Relaxed structures: NbN

In NbN, every Nb atom was replaced by Ta or W. Each began in the structure of NbN, and the atoms and the lattice relaxed within its symmetry.

NbN (P63/mmc), relaxed in PBEsol (VASP):
{"group": "P6_3/mmc", "cell": {"a": 2.958, "c": 5.503}, "sites": [["N", "2a", 0, 0, 0], ["Nb", "2c", "1/3", "2/3", 0.25]]}

NbN (P63/mmc), relaxed in vdW-DF (SIESTA):
{"group": "P6_3/mmc", "cell": {"a": 3.014, "c": 5.664}, "sites": [["N", "2a", 0, 0, 0], ["Nb", "2c", "1/3", "2/3", 0.25]]}

TaN (P63/mmc), relaxed in PBEsol (VASP):
{"group": "P6_3/mmc", "cell": {"a": 2.945, "c": 5.574}, "sites": [["N", "2a", 0, 0, 0], ["Ta", "2c", "1/3", "2/3", 0.25]]}

TaN (P63/mmc), relaxed in vdW-DF (SIESTA):
{"group": "P6_3/mmc", "cell": {"a": 2.991, "c": 5.728}, "sites": [["N", "2a", 0, 0, 0], ["Ta", "2c", "1/3", "2/3", 0.25]]}

WN (P63/mmc), relaxed in PBEsol (VASP):
{"group": "P6_3/mmc", "cell": {"a": 2.878, "c": 5.624}, "sites": [["N", "2a", 0, 0, 0], ["W", "2c", "1/3", "2/3", 0.25]]}

WN (P63/mmc), relaxed in PBE (Quantum ESPRESSO):
{"group": "P6_3/mmc", "cell": {"a": 2.896, "c": 5.707}, "sites": [["N", "2a", 0, 0, 0], ["W", "2c", "1/3", "2/3", 0.25]]}

WN (P63/mmc), relaxed in vdW-DF (SIESTA):
{"group": "P6_3/mmc", "cell": {"a": 2.914, "c": 5.852}, "sites": [["N", "2a", 0, 0, 0], ["W", "2c", "1/3", "2/3", 0.25]]}

WN (P63/mmc), held on the lattice of NbN, relaxed in PBEsol (VASP):
{"group": "P6_3/mmc", "cell": {"a": 2.958, "c": 5.503}, "sites": [["N", "2a", 0, 0, 0], ["W", "2c", "1/3", "2/3", 0.25]]}

WN (P63/mmc), held on the lattice of NbN, relaxed in PBE (Quantum ESPRESSO):
{"group": "P6_3/mmc", "cell": {"a": 2.983, "c": 5.563}, "sites": [["N", "2a", 0, 0, 0], ["W", "2c", "1/3", "2/3", 0.25]]}

WN (P63/mmc), held on the lattice of NbN, relaxed in vdW-DF (SIESTA):
{"group": "P6_3/mmc", "cell": {"a": 3.014, "c": 5.665}, "sites": [["N", "2a", 0, 0, 0], ["W", "2c", "1/3", "2/3", 0.25]]}
